Relaxed structures: Ga4Al3As7

In Ga4Al3As7, every As atom was replaced by N or P. Each began in the structure of Ga4Al3As7, and the atoms and the lattice relaxed within its symmetry.

Ga4Al3As7 (R3m), relaxed in PBEsol (VASP):
{"group": "R3m", "cell": {"a": 4.012, "c": 68.723}, "sites": [["Al", "3a", 0, 0, 0.0001], ["Al", "3a", 0, 0, 0.2856], ["Al", "3a", 0, 0, 0.857], ["As", "3a", 0, 0, 0.0359], ["As", "3a", 0, 0, 0.1785], ["As", "3a", 0, 0, 0.3215], ["As", "3a", 0, 0, 0.4642], ["As", "3a", 0, 0, 0.6071], ["As", "3a", 0, 0, 0.7501], ["As", "3a", 0, 0, 0.8928], ["Ga", "3a", 0, 0, 0.1428], ["Ga", "3a", 0, 0, 0.4286], ["Ga", "3a", 0, 0, 0.5714], ["Ga", "3a", 0, 0, 0.7144]]}

Ga4Al3N7 (R3m), relaxed in PBEsol (VASP):
{"group": "R3m", "cell": {"a": 3.144, "c": 53.901}, "sites": [["Al", "3a", 0, 0, 0.286], ["Al", "3a", 0, 0, 0.8576], ["Al", "3a", 0, 0, 0.9992], ["Ga", "3a", 0, 0, 0.1436], ["Ga", "3a", 0, 0, 0.4284], ["Ga", "3a", 0, 0, 0.5719], ["Ga", "3a", 0, 0, 0.7134], ["N", "3a", 0, 0, 0.0342], ["N", "3a", 0, 0, 0.1799], ["N", "3a", 0, 0, 0.3212], ["N", "3a", 0, 0, 0.4645], ["N", "3a", 0, 0, 0.6082], ["N", "3a", 0, 0, 0.7495], ["N", "3a", 0, 0, 0.8926]]}

Ga4Al3P7 (R3m), relaxed in PBEsol (VASP):
{"group": "R3m", "cell": {"a": 3.856, "c": 66.089}, "sites": [["Al", "3a", 0, 0, 0.0002], ["Al", "3a", 0, 0, 0.2857], ["Al", "3a", 0, 0, 0.857], ["Ga", "3a", 0, 0, 0.1427], ["Ga", "3a", 0, 0, 0.4286], ["Ga", "3a", 0, 0, 0.5714], ["Ga", "3a", 0, 0, 0.7145], ["P", "3a", 0, 0, 0.036], ["P", "3a", 0, 0, 0.1784], ["P", "3a", 0, 0, 0.3215], ["P", "3a", 0, 0, 0.4642], ["P", "3a", 0, 0, 0.607], ["P", "3a", 0, 0, 0.7501], ["P", "3a", 0, 0, 0.8928]]}

Ga4Al3P7 (Cm), held on the lattice of Ga4Al3As7, relaxed in PBEsol (VASP):
{"group": "Cm", "cell": {"a": 6.948, "b": 4.01, "c": 23.029, "beta": 95.75}, "sites": [["Al", "2a", 0, 0, 0.0002], ["Al", "2a", 0.2857, 0, 0.857], ["Al", "2a", 0.3571, 0.5, 0.5711], ["Ga", "2a", 0.0715, 0.5, 0.7143], ["Ga", "2a", 0.1429, 0, 0.4283], ["Ga", "2a", 0.2142, 0.5, 0.1433], ["Ga", "2a", 0.4284, 0, 0.2857], ["P", "2a", 0.0357, 0, 0.1075], ["P", "2a", 0.1072, 0.5, 0.8214], ["P", "2a", 0.1786, 0, 0.5356], ["P", "2a", 0.2499, 0.5, 0.2502], ["P", "2a", 0.3214, 0, 0.9645], ["P", "2a", 0.3929, 0.5, 0.6784], ["P", "2a", 0.4643, 0, 0.3927]]}
